Relaxed structures: SrBPO5

In SrBPO5, one P atom in 9 was replaced by Si, Ge or Sb. All runs used one cell of 72 atoms, in which the atoms and the lattice relaxed.

SrBPO5 (P31), relaxed in r2SCAN:
{"group": "P3_1", "cell": {"a": 6.863, "c": 6.823}, "sites": [["B", "3a", 0.2346, 0.568, 0.6667], ["O", "3a", 0.1459, 0.8165, 0.372], ["O", "3a", 0.1952, 0.0798, 0.9785], ["O", "3a", 0.2891, 0.6224, 0.1667], ["O", "3a", 0.4714, 0.2178, 0.6881], ["O", "3a", 0.4832, 0.4792, 0.9612], ["P", "3a", 0.3333, 0.2619, 0.8333], ["Sr", "3a", 0.3333, 0.2731, 0.3333]]}

SrBPO5 (started in P31), relaxed in PBEsol:
{"group": "P3_121", "cell": {"a": 6.849, "c": 6.813}, "sites": [["B", "3b", 0, 0.0996, "1/6"], ["O", "3a", 0, 0.0449, "2/3"], ["O", "6c", 0.1382, 0.5493, 0.5194], ["O", "6c", 0.1515, 0.8126, 0.7952], ["P", "3a", 0, 0.5937, "2/3"], ["Sr", "3b", 0, 0.6075, "1/6"]]}

SrBPO5 (started in P31), relaxed in r2SCAN+D3(BJ)-ATM:
{"group": "P3_121", "cell": {"a": 6.843, "c": 6.806}, "sites": [["B", "3a", 0, 0.099, "2/3"], ["O", "3b", 0, 0.0448, "1/6"], ["O", "6c", 0.1379, 0.5502, 0.0207], ["O", "6c", 0.1506, 0.8125, 0.2944], ["P", "3b", 0, 0.5945, "1/6"], ["Sr", "3a", 0, 0.6063, "2/3"]]}

SrBPO5 (started in P31), relaxed in r2SCANh:
{"group": "P3_121", "cell": {"a": 6.849, "c": 6.81}, "sites": [["B", "3b", 0, 0.0987, "1/6"], ["O", "3a", 0, 0.0442, "2/3"], ["O", "6c", 0.1381, 0.5515, 0.5218], ["O", "6c", 0.1495, 0.8126, 0.7944], ["P", "3a", 0, 0.5956, "2/3"], ["Sr", "3b", 0, 0.6064, "1/6"]]}

SrBPO5 (P31), relaxed in HSE06:
{"group": "P3_1", "cell": {"a": 6.878, "c": 6.831}, "sites": [["B", "3a", 0.5682, 0.2349, 0.3334], ["O", "3a", 0.0019, 0.5205, 0.7048], ["O", "3a", 0.0813, 0.1949, 0.023], ["O", "3a", 0.2199, 0.4718, 0.3104], ["O", "3a", 0.3314, 0.1852, 0.2952], ["O", "3a", 0.6233, 0.2899, 0.8334], ["P", "3a", 0.0697, 0.7363, 0.8333], ["Sr", "3a", 0.0592, 0.7258, 0.3333]]}

Si substituting for P in SrBPO5 (P31), 1 in 9, spin-polarized, relaxed in r2SCAN:
72
Lattice="-6.9077 0.0077 6.803 -3.4538 -5.9569 -6.8096 3.4526 -5.9395 6.795" pbc="T T T"
O -3.334 -6.232 -5.666
B -4.187 -5.956 -4.545
O -3.357 -5.679 -3.408
O -3.618 -7.962 -2.534
Sr -1.368 -9.517 -2.285
B -3.086 -6.557 -2.287
O -1.668 -6.835 -2.094
Si -0.635 -5.955 -1.144
P -7.575 -5.947 -1.126
O -3.734 -5.94 -1.145
O -6.776 -6.764 -0.152
O -8.557 -5.077 -0.234
O -1.658 -5.055 -0.205
Sr -4.823 -8.305 -0.021
B -3.075 -5.329 -0.004
Sr -1.375 -2.383 0.002
O -2.494 -9.208 0.122
O -0.134 -9.896 0.263
O -3.606 -3.924 0.25
P -1.404 -9.485 1.118
O -3.331 -6.216 1.112
P -4.863 -3.534 1.126
O -1.715 -10.781 1.979
O -5.143 -4.833 1.987
O -7.959 -8.402 2.1
O -1.086 -8.407 2.117
O -4.546 -2.454 2.122
Sr -0.688 -5.941 2.222
Sr -7.604 -5.948 2.297
B -4.161 -5.945 2.251
O -4.518 -9.432 2.391
O -7.972 -3.489 2.426
O -1.089 -3.485 2.41
O -5.136 -7.065 2.517
O -1.716 -1.112 2.535
P -4.842 -8.356 3.388
O -3.304 -5.68 3.372
P -1.419 -2.408 3.403
O -3.576 -7.948 4.252
O -7.045 -2.002 4.297
O -5.94 -8.629 4.375
O 0.951 -8.615 4.384
O -2.518 -2.674 4.391
Sr -1.373 -9.533 4.53
B -3.101 -6.532 4.511
Sr -4.824 -3.584 4.531
O -6.685 -5.122 4.601
O -3.364 -11.047 4.678
O 0.124 -5.111 4.677
O -1.638 -6.823 4.768
O -5.102 -0.888 4.819
O -3.743 -5.94 5.645
P -0.661 -5.939 5.653
O -1.644 -5.052 6.531
O 0.109 -6.774 6.639
O -6.701 -6.784 6.719
B -6.572 -11.3 6.802
Sr -4.817 -8.301 6.799
B -3.11 -5.351 6.787
O -2.509 -9.212 6.932
O -3.585 -3.936 7.049
O -5.953 -3.278 6.958
O -3.306 -6.202 7.923
P -4.839 -3.533 7.932
O -5.113 -4.818 8.818
B -4.131 -5.941 9.068
Sr -0.746 -5.939 9.063
O -5.121 -7.05 9.344
P -4.847 -8.345 10.211
O -3.281 -5.686 10.195
B -3.109 -6.528 11.342
O -3.757 -5.926 12.47
